Crystal record: Ni3InSnSe2 (R-3m)

The starting structure is a calculated one, made by putting other elements into a structure from the Materials Project or the Crystallography Open Database and relaxing it with the learned potential PET-OMat.

r2SCAN: meta-GGA DFT (our DFT code), gave the structure
HSE06: hybrid DFT (our DFT code), relaxed for itself
PBEsol: plane-wave DFT (our DFT code), relaxed for itself

Computing times, on virtual CPUs of a shared AMD EPYC server
Method | k-points | One run
r2SCAN (our DFT code) | 8×8×8 | 82 s on 1 CPU
r2SCAN (VASP) | 8×8×8 | not given
PBEsol (our DFT code) | 8×8×8 | 56 s on 1 CPU
r2SCAN (our DFT code, second run) | 8×8×8 | 47 s on 1 CPU
HSE06 (our DFT code) | 7×7×7 | 2 min on 6 CPUs
One run is the wall time to compute the 7-atom cell from scratch, at fixed geometry with those k-points, plus any analysis of its bands, orbitals and charges, which differs between methods.

The properties listed below are for a state with no moment on Ni. The resistivity is only the part that phonons cause in a perfect, ordered crystal, by the Boltzmann equation with harmonic phonons and no thermal expansion. In tests, half of 74 compounds measured 1.1 to 2 times r2SCAN's value, or 1.2 to 2.1 times PBEsol's, in part from their defects. A quarter measured more, carbides often several times as much, and a few about a third less than was computed. The mean over directions is the inverse of the mean conductivity, and is near a polycrystal's value. HSE06 tends to make a metal's bands too wide and its moments too large, so a GGA is often nearer to measurement.

Property | r2SCAN | HSE06 | PBEsol
Formation energy (eV/atom) | −0.325 | −0.401 | −0.355
Volume per atom (Å³) | 17.08 | 17.06 | 16.54
Resistivity from phonons at 300 K (mean over directions), in μΩ cm | n/a | n/a | 37.0
Bulk modulus (GPa) | n/a | n/a | 90

It has no band gap in r2SCAN. It has none in HSE06 either.

At 0 K, PBEsol finds no imaginary vibration in a supercell of 56 atoms.

The crystal is trigonal (R-3m). Its primitive cell in extended XYZ format, in Å:
7
Lattice="2.7217 1.5714 4.6601 -2.7217 1.5714 4.6601 0 -3.1428 4.6601" pbc="T T T"
Ni 0 -1.571 2.33
Ni 1.361 0.786 2.33
Ni -1.361 0.786 2.33
Se 0 0 3.982
Se 0 0 9.998
In 0 0 0
Sn 0 0 6.99